Crystal record: CaLa3Pt2Si2 (Pm)

CaLa3Pt2Si2 was derived from Ca2PtSi (P21/m) by replacing 75% of the Ca by La in an ordered pattern.

Method
The DFT code relaxed the cell in PBEsol, with the DFT code's soft PAW datasets, plane waves to 420 eV, Gaussian smearing of 0.1 eV. A copy was also relaxed with the machine-learned potential PET-OMAD-S and r2SCAN.

Computing times, on virtual CPUs of a shared AMD EPYC server
Method | k-points | One run
PBEsol | 7×9×5 | 2.4 min on 1 CPU
r2SCAN | 7×9×5 | 1.9 min on 1 CPU
PET-OMAD-S | n/a | 1 s on 1 CPU
One run is the wall time to compute the 8-atom cell from scratch, at fixed geometry with those k-points, plus any analysis of its bands, orbitals and charges, which differs between methods.

The density of states is a broadened average over interpolated bands, and can be 20% or more from the value at the Fermi level itself.

Structure
The crystal is monoclinic, Pm (No. 6), with a = 5.569 Å, b = 4.320 Å, c = 8.377 Å, β = 102.6°. Its sites are Si 1b (0.669, 1/2, 0.279), 1a (0.330, 0, 0.717); La 1b (0.218, 1/2, 0.432), 1b (0.717, 1/2, 0.919), 1a (0.276, 0, 0.076); Ca 1a (0.790, 0, 0.571); Pt 1b (0.163, 1/2, 0.790), 1a (0.835, 0, 0.217).

Properties
Property | PBEsol | PET-OMAD-S | r2SCAN
Formation energy (eV/atom) | −0.872 | −0.967 | −0.971
Volume per atom (Å³) | 24.58 | 24.72 | 25.52
Bulk modulus (GPa) | 74 | 74 | 72
Density of states within 0.4 eV of E_F (states/eV per atom) | 0.75 | n/a | 0.68
Shear modulus (GPa) | 22 | 23 | 22
Debye temperature from elasticity (K) | 197 | 200 | 198

It has no band gap in PBEsol.

Stability
At 0 K, PBEsol finds no imaginary vibration at the zone centre.